Relaxed structures: PtPdGeSi

Films of PtPdGeSi with (100) faces were cut to different thicknesses. Each has the bulk's composition, and bare surfaces. Indices refer to the conventional cell of the ordered crystal (Pmn21). The in-plane lattice was held at the bulk's, and all atoms relaxed.

PtPdGeSi (Pmn21), relaxed in PBE (VASP):
{"group": "Pmn2_1", "cell": {"a": 3.597, "b": 5.801, "c": 6.137}, "sites": [["Ge", "2a", 0, 0.439, 0.0817], ["Pd", "2a", 0, 0.7602, 0.8082], ["Pt", "2a", 0, 0.2336, 0.6927], ["Si", "2a", 0, 0.9307, 0.4174]]}

The (100) surface of PtPdGeSi (Pmn21), 3.6 Å film, relaxed in PBE (VASP):
8
Lattice="5.8012 0 0 0 6.1365 0 0 0 14.7994" pbc="T T F"
Ge 2.9 0 5.948
Si 0 3.068 6.252
Pd 1.472 1.534 7.4
Pt 4.367 1.534 7.4
Pt 1.435 4.602 7.4
Pd 4.329 4.603 7.399
Si 0 0 8.548
Ge 2.901 3.068 8.852

The (100) surface of PtPdGeSi (Pmn21), 5.4 Å film, relaxed in PBE (VASP):
12
Lattice="5.8012 0 0 0 6.1365 0 0 0 16.5988" pbc="T T F"
Ge 3.301 5.746 6.51
Pd 1.37 1.208 6.642
Pt 4.371 1.872 6.721
Si 0.382 3.41 6.665
Si 5.473 0.473 8.299
Ge 2.571 2.607 8.299
Pd 4.406 4.33 8.299
Pt 1.399 4.937 8.299
Pt 4.371 1.872 9.878
Si 0.382 3.41 9.934
Pd 1.37 1.208 9.957
Ge 3.301 5.746 10.089

The (100) surface of PtPdGeSi (Pmn21), 7.2 Å film, relaxed in PBE (VASP):
16
Lattice="5.8012 0 0 0 6.1365 0 0 0 18.3982" pbc="T T F"
Ge 3.323 5.705 6.432
Pd 1.389 1.223 6.685
Pt 4.367 1.871 6.724
Si 0.391 3.401 6.671
Pt 1.396 4.943 8.203
Si 5.43 0.489 8.293
Ge 2.606 2.608 8.331
Pd 4.43 4.306 8.334
Pd 1.371 1.238 10.064
Si 0.371 3.557 10.105
Ge 3.196 5.676 10.067
Pt 4.406 1.875 10.195
Si 5.411 0.332 11.728
Pd 4.412 4.291 11.713
Pt 1.434 4.939 11.674
Ge 2.479 2.637 11.967
